Relaxed structures: W2Ru3Ir3

In W2Ru3Ir3, every Ir atom was replaced by Al or Pt. Each began in the structure of W2Ru3Ir3, and the atoms and the lattice relaxed within its symmetry.

W2Ru3Ir3 (P-6m2), relaxed in SOGGA (VASP):
{"group": "P-6m2", "cell": {"a": 5.444, "c": 4.349}, "sites": [["Ir", "3k", 0.3354, 0.1677, 0.5], ["Ru", "3j", 0.5011, 0.0022, 0], ["W", "1a", 0, 0, 0], ["W", "1d", "1/3", "2/3", 0.5]]}

W2Ru3Ir3 (P-6m2), relaxed in LDA (VASP):
{"group": "P-6m2", "cell": {"a": 5.441, "c": 4.343}, "sites": [["Ir", "3k", 0.3353, 0.1676, 0.5], ["Ru", "3j", 0.5009, 0.0017, 0], ["W", "1a", 0, 0, 0], ["W", "1d", "1/3", "2/3", 0.5]]}

W2Ru3Ir3 (P-6m2), relaxed in MS2 (VASP):
{"group": "P-6m2", "cell": {"a": 5.441, "c": 4.346}, "sites": [["Ir", "3k", 0.3345, 0.1672, 0.5], ["Ru", "3j", 0.5012, 0.0024, 0], ["W", "1a", 0, 0, 0], ["W", "1d", "1/3", "2/3", 0.5]]}

W2Ru3Pt3 (P-6m2), relaxed in PBEsol (our DFT code):
{"group": "P-6m2", "cell": {"a": 5.51, "c": 4.372}, "sites": [["Pt", "3k", 0.3348, 0.1674, 0.5], ["Ru", "3j", 0.0009, 0.5005, 0], ["W", "1a", 0, 0, 0], ["W", "1d", "1/3", "2/3", 0.5]]}

W2Ru3Pt3 (P-6m2), relaxed in SOGGA (VASP):
{"group": "P-6m2", "cell": {"a": 5.493, "c": 4.362}, "sites": [["Pt", "3k", 0.3351, 0.1675, 0.5], ["Ru", "3j", 0.0003, 0.5002, 0], ["W", "1a", 0, 0, 0], ["W", "1d", "1/3", "2/3", 0.5]]}

W2Ru3Pt3 (P-6m2), relaxed in LDA (VASP):
{"group": "P-6m2", "cell": {"a": 5.489, "c": 4.356}, "sites": [["Pt", "3k", 0.3351, 0.1675, 0.5], ["Ru", "3j", 0.0009, 0.5004, 0], ["W", "1a", 0, 0, 0], ["W", "1d", "1/3", "2/3", 0.5]]}

W2Ru3Pt3 (P-6m2), relaxed in MS2 (VASP):
{"group": "P-6m2", "cell": {"a": 5.491, "c": 4.357}, "sites": [["Pt", "3k", 0.3345, 0.1672, 0.5], ["Ru", "3j", 0.0007, 0.5004, 0], ["W", "1a", 0, 0, 0], ["W", "1d", "1/3", "2/3", 0.5]]}

W2Ru3Pt3 (P-6m2), relaxed in HSE06 (our DFT code):
{"group": "P-6m2", "cell": {"a": 5.512, "c": 4.364}, "sites": [["Pt", "3k", 0.3346, 0.1673, 0.5], ["Ru", "3j", 0.0005, 0.5002, 0], ["W", "1a", 0, 0, 0], ["W", "1d", "1/3", "2/3", 0.5]]}

W2Ru3Al3 (P-6m2), held on the lattice of W2Ru3Ir3, relaxed in r2SCAN (our DFT code):
{"group": "P-6m2", "cell": {"a": 5.479, "c": 4.373}, "sites": [["Al", "3k", 0.3384, 0.1692, 0.5], ["Ru", "3j", 0.0034, 0.5017, 0], ["W", "1a", 0, 0, 0], ["W", "1d", "1/3", "2/3", 0.5]]}
